Relaxed structures: MgPb2Sn2Te5

In MgPb2Sn2Te5, a fraction x of the Mg atoms was replaced by Zn. Every composition used one cell of 20 atoms with 2 of these sites, and the atoms and the lattice relaxed.

MgPb2Sn2Te5 (Cm), relaxed in PBEsol (VASP):
{"group": "Cm", "cell": {"a": 7.708, "b": 4.454, "c": 18.269, "beta": 98.02}, "sites": [["Mg", "2a", 0.3003, 0.5, 0.4014], ["Pb", "2a", 0.0967, 0.5, 0.7961], ["Pb", "2a", 0.404, 0, 0.2073], ["Sn", "2a", 0.0026, 0, 0.0023], ["Sn", "2a", 0.1943, 0, 0.5911], ["Te", "2a", 0.1039, 0, 0.3161], ["Te", "2a", 0.1996, 0.5, 0.1021], ["Te", "2a", 0.3012, 0, 0.9032], ["Te", "2a", 0.3983, 0.5, 0.6906], ["Te", "2a", 0.4992, 0, 0.4897]]}

ZnPb2Sn2Te5 (Cm), relaxed in PBEsol (VASP):
{"group": "Cm", "cell": {"a": 7.694, "b": 4.457, "c": 18.656, "beta": 90.2}, "sites": [["Pb", "2a", 0.182, 0.5, 0.8014], ["Pb", "2a", 0.352, 0, 0.2068], ["Sn", "2a", 0.0164, 0, 0.0021], ["Sn", "2a", 0.1875, 0.5, 0.4083], ["Te", "2a", 0.0142, 0, 0.6787], ["Te", "2a", 0.0169, 0, 0.2982], ["Te", "2a", 0.1823, 0.5, 0.0884], ["Te", "2a", 0.3487, 0, 0.8928], ["Te", "2a", 0.3525, 0, 0.4916], ["Zn", "2a", 0.3475, 0, 0.6317]]}
